Relaxed structures: WVS2Se2

The amount of As in WVS2Se2 was varied, by putting it in place of one S atom (next to 3 W) in cells of 24 and 12 atoms. In each cell the atoms and the lattice relaxed.

As substituting for S (next to 3 W) in WVS2Se2 (P3m1), 12.5% As, spin-polarized, relaxed in PBE+D3(BJ):
{"group": "P3m1", "cell": {"a": 6.463, "c": 12.041}, "sites": [["As", "1a", 0, 0, 0.8961], ["S", "1c", "2/3", "1/3", 0.3726], ["S", "3d", 0.0003, 0.5001, 0.8806], ["S", "3d", 0.1669, 0.3338, 0.3728], ["Se", "1a", 0, 0, 0.6146], ["Se", "1c", "2/3", "1/3", 0.1193], ["Se", "3d", 0.1661, 0.3323, 0.1195], ["Se", "3d", 0.5008, 0.0016, 0.6117], ["V", "1a", 0, 0, 0.2568], ["V", "3d", 0.5001, 0.0002, 0.2558], ["W", "1c", "2/3", "1/3", 0.7546], ["W", "3d", 0.1678, 0.3356, 0.7549]]}

As substituting for S (next to 3 W) in WVS2Se2 (P3m1), 25% As, spin-polarized, relaxed in PBE+D3(BJ):
12
Lattice="3.2127 0 0 -1.6063 2.7822 0 0 0 24.3947" pbc="T T T"
Se 1.606 0.927 1.464
V 0 1.855 3.118
S 1.606 0.927 4.533
Se 0 1.855 7.433
W 1.606 0.927 9.154
As 0 1.855 10.954
Se 1.606 0.927 13.701
V 0 1.855 15.349
S 1.606 0.927 16.757
Se 0 1.855 19.641
W 1.606 0.927 21.362
S 0 1.855 22.9
